TaV3Te8 (R-3m)

The starting structure is a calculated one from the Alexandria database (agm006023871).

VASP relaxed the cell in r2SCAN+D3(BJ), with PBE PAW potentials (V_sv, Te, Ta_pv), a 500 eV cutoff, Gaussian smearing of 0.1 eV. That geometry also served for the hybrid HSE06+D3(BJ) (VASP) and TM (VASP). A copy was also relaxed with rev-vdW-DF2 (VASP).

Computing times, on virtual CPUs of a shared Intel Xeon server
Method | k-points | One run
r2SCAN+D3(BJ) (VASP) | 5×5×5 | not given
r2SCAN+D3(BJ) (GPAW) | 5×5×5 | 7.3 min on 8 CPUs
rev-vdW-DF2 (VASP) | 5×5×5 | not given
TM (VASP) | 5×5×5 | not given
HSE06+D3(BJ) (VASP) | 3×3×3 | not given
PBEsol+DMFT (w2dynamics) | 6×6×6 | not given
One run is the wall time to compute the 12-atom cell from scratch, at fixed geometry with those k-points, plus any analysis of its bands, orbitals and charges, which differs between methods. DMFT's k-points and times are for primitive cells, which can have fewer atoms, and one run covers its bands and all the iterations of its loop.

r2SCAN+D3(BJ) tends to overstate a metal's moments. TM is Tao and Mo's meta-GGA, which comes from an expansion of the density matrix. The density of states is a broadened average over interpolated bands, and can be 20% or more from the value at the Fermi level itself. The spins were started parallel, and another order may lie lower.

The crystal is trigonal (R-3m). Its primitive cell in POSCAR format:
TaV3Te8
1.0
3.6888 2.1297 6.8733
-3.6888 2.1297 6.8733
0 -4.2594 6.8733
V Te Ta
3 8 1
Direct
0.5 0.5 0
0 0.5 0.5
0.5 0 0.5
0.2511 0.2511 0.2511
0.7489 0.7489 0.7489
0.747 0.2542 0.747
0.253 0.7458 0.253
0.747 0.747 0.2542
0.253 0.253 0.7458
0.2542 0.747 0.747
0.7458 0.253 0.253
0 0 0

Method | Formation energy (eV/atom) | Spin moment per atom (μB) | Volume per atom (Å³) | Density of states within 0.4 eV of E_F (states/eV per atom)
r2SCAN+D3(BJ) | −0.426 | 0.38 | 27.00 | 0.57
HSE06+D3(BJ) | n/a | 0.47 | n/a | n/a
rev-vdW-DF2 | −0.301 | 0.27 | 26.07 | 0.73
TM | n/a | 0.32 | n/a | 0.65

It has no band gap in r2SCAN+D3(BJ), and the states at the Fermi level are mainly V d. r2SCAN-L in the program VASP has no result, as it failed a test of convergence. Dynamical mean-field theory (PBEsol+DMFT in w2dynamics; U = 4.9 eV and J = 0.64 eV on V d; a static U of 2 eV on Te p) describes the paramagnet at 600 K. Such results depend on U and J, and some true Mott insulators stay metals. The paramagnet is a metal whose quasiparticles are damped, so its mass enhancement is rough. It has a mass enhancement of 2.4 and unscreened d moments of up to 1.4 μB.